Crystal record: HfV2WN4 (Pmm2)

This crystal was derived from HfNb2WN4 (Pmm2; itself made from NbN by substitution) by replacing Nb by V.

Method
We optimised the atoms and lattice with plane-wave r2SCAN in our DFT code, keeping the symmetry. We then ran the hybrid HSE06 (our DFT code) on the result. For comparison we relaxed it with PBEsol (our DFT code) and the machine-learned potential SevenNet-0.

Computing times, on virtual CPUs of a shared AMD EPYC server
Method | k-points | One run
r2SCAN (our DFT code) | 13×7×8 | 1.8 min on 1 CPU
PBEsol (our DFT code) | 13×7×8 | 53 s on 1 CPU
MS-B86bl (VASP) | 13×7×8 | not given
r2SCAN+rVV10 (VASP) | 13×7×8 | not given
HSE06 (our DFT code) | 11×6×7 | 95 s on 4 CPUs
HSEsol (our DFT code) | 11×6×7 | 86 s on 4 CPUs
SevenNet-0 | n/a | under 1 s on 1 CPU
PBEsol+DMFT (w2dynamics) | 12×8×6 | not given
One run is the wall time to compute the 8-atom cell from scratch, at fixed geometry with those k-points, plus any analysis of its bands, orbitals and charges, which differs between methods. DMFT's k-points and times are for primitive cells, which can have fewer atoms, and one run covers its bands and all the iterations of its loop.

HSE06 tends to make a metal's bands too wide and its moments too large, so a GGA is often nearer to measurement. The density of states is a broadened average over interpolated bands, and can be 20% or more from the value at the Fermi level itself.

Structure
Orthorhombic, Pmm2 (No. 25), with a = 2.881 Å, b = 5.432 Å, c = 4.968 Å
N 2h (1/2, 0.263, 0.004), 2g (0, 0.260, 0.493)
V 1c (1/2, 0, 0.343), 1d (1/2, 1/2, 0.662)
Hf 1a (0, 0, 0.829)
W 1b (0, 1/2, 0.170)

Properties
Formation energy (eV/atom): r2SCAN gives −1.115, PBEsol gives −1.127, SevenNet-0 gives −0.995
Volume per atom (Å³): r2SCAN gives 9.72, PBEsol gives 9.56, SevenNet-0 gives 9.93
Bulk modulus (GPa): PBEsol gives 337
Density of states at E_F (states/eV per atom): r2SCAN gives 0.31, HSE06 gives 0.13, PBEsol gives 0.41
Shear modulus (GPa): PBEsol gives 199
Debye temperature from elasticity (K): PBEsol gives 655
Highest phonon at Γ (cm⁻¹): PBEsol gives 739, SevenNet-0 gives 723

It has no band gap in r2SCAN, and the states at the Fermi level are mainly V d. It has none in HSE06 or HSEsol either. Dynamical mean-field theory (PBEsol+DMFT in w2dynamics; U = 5.8 eV and J = 0.64 eV on V d; a static U of 6 eV on N p) describes the paramagnet at 600 K. Such results depend on U and J, and some true Mott insulators stay metals. The paramagnet is a Fermi liquid. It has a mass enhancement of 1.4 and no large unscreened d moment.

Stability
At 0 K, r2SCAN finds no imaginary vibration in a supercell of 128 atoms, though SevenNet-0 finds it unstable, with imaginary vibration at the zone centre (down to 110i cm⁻¹).